Relaxed structures: Sr3Hf2O7

In Sr3Hf2O7, every Hf atom was replaced by Ti, V or Zr. Each began in the structure of Sr3Hf2O7, and the atoms and the lattice relaxed within its symmetry.

Sr3V2O7 (I4/mmm), held on the lattice of Sr3Hf2O7, spin-polarized, relaxed in PBE (VASP):
{"group": "I4/mmm", "cell": {"a": 4.13, "c": 21.03}, "sites": [["O", "2a", 0, 0, 0], ["O", "4e", 0, 0, 0.1836], ["O", "8g", 0, 0.5, 0.0923], ["Sr", "2b", 0, 0, 0.5], ["Sr", "4e", 0, 0, 0.3264], ["V", "4e", 0, 0, 0.0932]]}
